Relaxed structures: BaAu2GeSn

One point defect at a time was put into BaAu2GeSn: Ge vacancy; Ba vacancy; Ba interstitial. The perfect cell has 30 atoms. Its lattice was held, and the atoms relaxed.

BaAu2GeSn (P4/nmm), relaxed in r2SCAN:
{"group": "P4/nmm", "origin": 2, "cell": {"a": 4.671, "c": 11.164}, "sites": [["Au", "2a", 0.25, 0.75, 0], ["Au", "2c", 0.25, 0.25, 0.3513], ["Ba", "2c", 0.25, 0.25, 0.7659], ["Ge", "2c", 0.25, 0.25, 0.1187], ["Sn", "2b", 0.25, 0.75, 0.5]]}

BaAu2GeSn (P4/nmm), relaxed in PBEsol:
{"group": "P4/nmm", "origin": 2, "cell": {"a": 4.618, "c": 11.076}, "sites": [["Au", "2a", 0.25, 0.75, 0], ["Au", "2c", 0.25, 0.25, 0.3508], ["Ba", "2c", 0.25, 0.25, 0.7654], ["Ge", "2c", 0.25, 0.25, 0.119], ["Sn", "2b", 0.25, 0.75, 0.5]]}

BaAu2GeSn (P4/nmm), relaxed in r2SCAN+D3(BJ)-ATM:
{"group": "P4/nmm", "origin": 2, "cell": {"a": 4.646, "c": 11.133}, "sites": [["Au", "2a", 0.25, 0.75, 0], ["Au", "2c", 0.25, 0.25, 0.3511], ["Ba", "2c", 0.25, 0.25, 0.7656], ["Ge", "2c", 0.25, 0.25, 0.1191], ["Sn", "2b", 0.25, 0.75, 0.5]]}

A neutral Ge vacancy in BaAu2GeSn (P4/nmm), 30-atom cell, relaxed in r2SCAN:
{"group": "Cmm2", "cell": {"a": 6.606, "b": 19.819, "c": 11.164}, "sites": [["Au", "2a", 0, 0, 0.6605], ["Au", "2b", 0, 0.5, 0.3856], ["Au", "4c", 0.25, 0.25, 0.0065], ["Au", "4e", 0, 0.1656, 0.3459], ["Au", "4e", 0, 0.3329, 0.6479], ["Au", "8f", 0.2258, 0.42, 0.9866], ["Ba", "2a", 0, 0, 0.2217], ["Ba", "2b", 0, 0.5, 0.7568], ["Ba", "4e", 0, 0.1678, 0.7718], ["Ba", "4e", 0, 0.3374, 0.2329], ["Ge", "2a", 0, 0, 0.8955], ["Ge", "4e", 0, 0.1683, 0.1161], ["Ge", "4e", 0, 0.3289, 0.8825], ["Sn", "4c", 0.25, 0.25, 0.4951], ["Sn", "8f", 0.2376, 0.0856, 0.5043]]}

A neutral Ge vacancy in BaAu2GeSn (P4/nmm), 30-atom cell, relaxed in PBEsol:
{"group": "Cmm2", "cell": {"a": 6.531, "b": 19.594, "c": 11.076}, "sites": [["Au", "2a", 0, 0, 0.6603], ["Au", "2b", 0, 0.5, 0.3793], ["Au", "4c", 0.25, 0.25, 0.0041], ["Au", "4e", 0, 0.1653, 0.3441], ["Au", "4e", 0, 0.3328, 0.6488], ["Au", "8f", 0.2232, 0.4214, 0.9913], ["Ba", "2a", 0, 0, 0.2233], ["Ba", "2b", 0, 0.5, 0.7573], ["Ba", "4e", 0, 0.167, 0.7724], ["Ba", "4e", 0, 0.3365, 0.233], ["Ge", "2a", 0, 0, 0.8945], ["Ge", "4e", 0, 0.1653, 0.1129], ["Ge", "4e", 0, 0.3293, 0.8821], ["Sn", "4c", 0.25, 0.25, 0.4951], ["Sn", "8f", 0.2395, 0.0853, 0.504]]}

A neutral Ba vacancy in BaAu2GeSn (P4/nmm), 30-atom cell, relaxed in r2SCAN:
{"group": "Cmm2", "cell": {"a": 6.606, "b": 19.819, "c": 11.164}, "sites": [["Au", "2a", 0, 0, 0.6531], ["Au", "2b", 0, 0.5, 0.3536], ["Au", "4c", 0.25, 0.25, 0.9992], ["Au", "4e", 0, 0.164, 0.3501], ["Au", "4e", 0, 0.331, 0.6481], ["Au", "8f", 0.2385, 0.4199, 0.9966], ["Ba", "2a", 0, 0, 0.234], ["Ba", "4e", 0, 0.1651, 0.7666], ["Ba", "4e", 0, 0.3329, 0.2343], ["Ge", "2a", 0, 0, 0.8828], ["Ge", "2b", 0, 0.5, 0.1222], ["Ge", "4e", 0, 0.165, 0.1127], ["Ge", "4e", 0, 0.3342, 0.879], ["Sn", "4c", 0.25, 0.25, 0.4971], ["Sn", "8f", 0.2469, 0.4179, 0.507]]}

A neutral Ba vacancy in BaAu2GeSn (P4/nmm), 30-atom cell, relaxed in PBEsol:
{"group": "Cmm2", "cell": {"a": 6.531, "b": 19.594, "c": 11.076}, "sites": [["Au", "2a", 0, 0, 0.6528], ["Au", "2b", 0, 0.5, 0.3538], ["Au", "4c", 0.25, 0.25, 0.9985], ["Au", "4e", 0, 0.1641, 0.349], ["Au", "4e", 0, 0.3308, 0.6486], ["Au", "8f", 0.24, 0.4196, 0.9976], ["Ba", "2a", 0, 0, 0.2349], ["Ba", "4e", 0, 0.1651, 0.7662], ["Ba", "4e", 0, 0.3329, 0.2346], ["Ge", "2a", 0, 0, 0.882], ["Ge", "2b", 0, 0.5, 0.1232], ["Ge", "4e", 0, 0.1648, 0.1134], ["Ge", "4e", 0, 0.3343, 0.8788], ["Sn", "4c", 0.25, 0.25, 0.4967], ["Sn", "8f", 0.2477, 0.4175, 0.5065]]}

A neutral Ba interstitial in BaAu2GeSn (P4/nmm), 30-atom cell, relaxed in r2SCAN:
31
Lattice="-4.6714 -4.6714 0 -4.6714 9.3428 0 0 0 -11.1643" pbc="T T T"
Ge -4.671 -2.336 -10.033
Ge -4.677 2.29 -9.907
Ge -4.666 7.053 -9.907
Ba -2.357 4.184 -8.825
Ba -6.986 5.159 -8.825
Ba -2.336 0 -8.575
Au -7.007 2.336 -8.616
Au -4.671 -2.336 -7.398
Au -4.589 2.309 -7.249
Au -4.754 7.034 -7.249
Sn -4.742 -0.03 -5.758
Sn -9.272 4.702 -5.758
Sn -2.381 -2.378 -5.723
Sn -2.29 2.378 -5.723
Sn -4.671 4.671 -5.697
Sn -7.007 2.336 -5.636
Au -2.336 0 -4.297
Au -7.009 0.031 -3.941
Au -7.005 4.64 -3.941
Ba -4.494 2.294 -2.986
Ba -4.849 7.049 -2.986
Ba -4.671 -2.336 -2.873
Ge -2.336 0 -1.775
Ge -2.343 4.104 -1.387
Ge -7 5.238 -1.387
Ba -7.007 2.336 -0.851
Au -2.518 -1.912 -0.206
Au -4.672 0.121 -0.199
Au -2.154 1.912 -0.206
Au -4.671 4.671 -0.201
Au -4.671 9.221 -0.199

A neutral Ba interstitial in BaAu2GeSn (P4/nmm), 30-atom cell, relaxed in PBEsol:
31
Lattice="-4.6184 -4.6184 0 -4.6184 9.2368 0 0 0 -11.0758" pbc="T T T"
Ge -4.618 -2.309 -9.981
Ge -4.595 2.279 -9.874
Ge -4.642 6.958 -9.874
Ba -2.313 4.131 -8.722
Ba -6.924 5.106 -8.722
Au -6.928 2.309 -8.647
Ba -2.309 0 -8.464
Au -4.618 -2.309 -7.349
Au -4.56 2.285 -7.224
Au -4.677 6.952 -7.224
Sn -4.697 -0.025 -5.703
Sn -2.276 2.36 -5.673
Sn -9.159 4.643 -5.703
Sn -6.961 6.877 -5.673
Sn -6.928 2.309 -5.596
Sn -4.618 4.618 -5.649
Au -2.309 0 -4.268
Au -6.931 0.035 -3.887
Au -6.924 4.584 -3.887
Ba -4.448 2.273 -2.962
Ba -4.789 6.964 -2.962
Ba -4.618 -2.309 -2.835
Ge -2.309 0 -1.779
Ge -2.31 4.039 -1.352
Ge -6.927 5.198 -1.352
Ba -6.928 2.309 -0.887
Au -4.617 0.083 -0.216
Au -4.618 4.618 -0.175
Au -4.62 9.154 -0.216
Au -2.4 -1.857 -0.143
Au -2.219 1.857 -0.143

A neutral Ba interstitial in BaAu2GeSn (P4/nmm), 30-atom cell, relaxed in r2SCAN+D3(BJ)-ATM:
31
Lattice="-4.6462 -4.6462 0 -4.6462 9.2925 0 0 0 -11.1333" pbc="T T T"
Ge -4.646 -2.323 -10.015
Ge -4.641 2.281 -9.892
Ge -4.651 7.012 -9.892
Ba -2.339 4.161 -8.786
Ba -6.954 5.132 -8.786
Au -6.969 2.323 -8.631
Ba -2.323 0 -8.538
Au -4.646 -2.323 -7.384
Au -4.573 2.295 -7.239
Au -4.719 6.998 -7.239
Sn -4.72 -0.031 -5.739
Sn -2.281 2.368 -5.706
Sn -4.646 4.646 -5.682
Sn -9.219 4.677 -5.739
Sn -7.012 6.924 -5.706
Sn -6.969 2.323 -5.625
Au -2.323 0 -4.284
Au -6.973 0.035 -3.922
Au -6.966 4.611 -3.922
Ba -4.474 2.282 -2.978
Ba -4.818 7.01 -2.978
Ba -4.646 -2.323 -2.86
Ge -2.323 0 -1.775
Ge -2.329 4.078 -1.378
Ge -6.963 5.215 -1.378
Ba -6.969 2.323 -0.865
Au -2.468 -1.893 -0.185
Au -4.647 0.106 -0.204
Au -2.178 1.893 -0.185
Au -4.646 4.646 -0.189
Au -4.645 9.186 -0.204
